Relaxed structures: CsCNS

Films of CsCNS with (100) faces were cut to different thicknesses. Each has the bulk's composition, and bare surfaces. The in-plane lattice was held at the bulk's, and all atoms relaxed.

The (100) surface of CsCNS (Pnma), 15.9 Å film, relaxed in r2SCAN (VASP):
32
Lattice="6.3003 0 0 0 8.4132 0 0 0 28.588" pbc="T T F"
S 1.575 5.481 6.445
Cs 1.575 0.592 7.657
C 1.575 4.414 7.664
N 4.725 8.216 8.029
N 1.575 3.637 8.563
Cs 4.725 5.134 8.76
C 4.725 0.558 8.942
S 4.725 1.623 10.173
S 1.575 6.723 10.422
C 1.575 7.799 11.642
Cs 1.575 3.227 11.702
N 4.725 4.5 11.945
N 1.575 0.145 12.55
C 4.725 3.749 12.861
Cs 4.725 7.512 12.897
S 4.725 2.681 14.089
S 1.575 5.732 14.499
Cs 1.575 0.901 15.691
C 1.575 4.665 15.727
N 4.725 8.268 16.038
N 1.575 3.914 16.643
C 4.725 0.614 16.947
Cs 4.725 5.187 16.886
S 4.725 1.69 18.166
S 1.575 6.79 18.415
C 1.575 7.855 19.646
Cs 1.575 3.279 19.828
N 4.725 4.776 20.025
N 1.575 0.197 20.559
C 4.725 3.999 20.924
Cs 4.725 7.821 20.932
S 4.725 2.932 22.143

The (100) surface of CsCNS (Pnma), 15.9 Å film, relaxed in PBEsol (VASP):
32
Lattice="6.2442 0 0 0 8.2636 0 0 0 28.588" pbc="T T F"
S 1.561 5.398 6.543
Cs 1.561 0.55 7.761
C 1.561 4.321 7.756
N 4.683 8.08 8.118
N 1.561 3.53 8.651
Cs 4.683 5.048 8.821
C 4.683 0.582 9.032
S 4.683 1.653 10.26
S 1.561 6.568 10.449
Cs 1.561 3.171 11.746
C 1.561 7.638 11.677
N 4.683 4.457 11.955
N 1.561 0.134 12.594
C 4.683 3.697 12.873
Cs 4.683 7.412 12.905
S 4.683 2.625 14.101
S 1.561 5.638 14.487
Cs 1.561 0.851 15.683
C 1.561 4.566 15.715
N 4.683 8.129 15.994
N 1.561 3.807 16.633
Cs 4.683 5.092 16.842
C 4.683 0.626 16.911
S 4.683 1.695 18.139
S 1.561 6.611 18.328
C 1.561 7.682 19.556
Cs 1.561 3.216 19.767
N 4.683 4.734 19.938
N 1.561 0.183 20.47
C 4.683 3.943 20.832
Cs 4.683 7.713 20.827
S 4.683 2.865 22.045
